Computed properties of Mg4Hf2Zr2Cu3AgIn4 (Cmm2)

Mg4Hf2Zr2Cu3AgIn4 was built from MgHfCuZn (F-43m) by replacing 25% of the Cu by Ag in an ordered pattern, then replacing Zn by In, then replacing 50% of the Hf by Zr in an ordered pattern.

How was it computed?
r2SCAN: meta-GGA DFT (VASP), gave the structure
PBEsol: plane-wave DFT (VASP), relaxed for itself
PET-OMAD-S: machine-learned potential, relaxed for itself

Computing times, on virtual CPUs of a shared Intel Xeon server
Method | k-points | One run
r2SCAN (VASP) | 5×5×5 | 3.4 min on 16 CPUs
PBEsol (VASP) | 5×5×5 | 3.2 min on 6 CPUs
PET-OMAD-S | n/a | under 1 s on 1 CPU
One run is the wall time to compute the 16-atom cell from scratch, at fixed geometry with those k-points, plus any analysis of its bands, orbitals and charges, which differs between methods.

The density of states is a broadened average over interpolated bands, and can be 20% or more from the value at the Fermi level itself.

Where are the atoms?
Orthorhombic, Cmm2 (No. 35), with a = 9.543 Å, b = 9.549 Å, c = 6.734 Å
Mg 4d (0.249, 0, 0.998), 4e (0, 0.248, 0.501)
Ag 2b (0, 1/2, 0.243)
Cu 4c (1/4, 1/4, 0.762), 2a (0, 0, 0.237)
In 2a (0, 0, 0.755), 4c (1/4, 1/4, 0.246), 2b (0, 1/2, 0.752)
Zr 4d (0.245, 0, 0.504)
Hf 4e (0, 0.246, 0.995)

What does the calculation predict?
Property | Method and value
Formation energy (eV/atom) | r2SCAN gives −0.103, PBEsol gives −0.096, PET-OMAD-S gives −0.098
Volume per atom (Å³) | r2SCAN gives 19.18, PBEsol gives 18.80, PET-OMAD-S gives 18.82
Bulk modulus (GPa) | PET-OMAD-S gives 87
Density of states within 0.4 eV of E_F (states/eV per atom) | r2SCAN gives 0.43, PBEsol gives 0.48

It has no band gap in r2SCAN, and the states at the Fermi level are mainly Zr d and Hf d. With 6×6×6 k-points in place of 5×5×5, r2SCAN gives a density of states within 0.4 eV of E_F of 0.39 states/eV per atom.

What is known of its stability?
At 0 K, PET-OMAD-S finds no imaginary vibration at the zone centre.